Crystal record: AgPtAu (C2/c)

AgPtAu was modelled from Au (Fm-3m) by replacing 66.7% of the Au by Ag in an ordered pattern, then replacing 50% of the Ag by Pt in an ordered pattern.

How was it computed?
The geometry is from r2SCAN (our DFT code, 500 eV cutoff) under symmetry constraints. Values from PBEsol (our DFT code) and the machine-learned potential PET-OMat-S follow a separate relaxation.

Computing times, on virtual CPUs of a shared Intel Xeon (Granite Rapids) server
Method | k-points | One run
r2SCAN (our DFT code) | 8×10×10 | 3.6 min on 2 CPUs
r2SCAN (VASP) | 8×10×10 | not given
PBEsol (our DFT code) | 8×10×10 | 4.2 min on 1 CPU
LAK (VASP) | 8×10×10 | not given
PET-OMat-S | n/a | under 1 s on 1 CPU
One run is the wall time to compute the 6-atom cell from scratch, at fixed geometry with those k-points, plus any analysis of its bands, orbitals and charges, which differs between methods.

The density of states is a broadened average over interpolated bands, and can be 20% or more from the value at the Fermi level itself.

Where are the atoms?
The crystal is monoclinic (C2/c). Its primitive cell in JSON:
{"lattice_angstrom": [[-4.067, 1.9841, -1.9841], [-2.0475, -4.0566, -2.0442], [-2.0475, 2.0442, 4.0566]], "species": ["Au", "Au", "Pt", "Pt", "Ag", "Ag"], "fractional": [[0.0, 0.0045, 0.9955], [0.5, 0.8288, 0.1712], [0.0, 0.3411, 0.6589], [0.5, 0.4922, 0.5078], [0.0, 0.668, 0.332], [0.5, 0.1653, 0.8347]]}

What does the calculation predict?
Method | Formation energy (eV/atom) | Volume per atom (Å³) | Bulk modulus (GPa) | Density of states within 0.4 eV of E_F (states/eV per atom)
r2SCAN | −0.014 | 16.58 | n/a | 0.42
PBEsol | 0.011 | 16.12 | n/a | 0.49
PET-OMat-S | −0.002 | 16.98 | 146 | n/a

It has no band gap in r2SCAN.

What is known of its stability?
At 0 K, PET-OMat-S finds no imaginary vibration in a supercell of 48 atoms. Its r2SCAN energy of mixing from Ag2Au and Pt2Au in the C2/c structure is −17 meV/atom.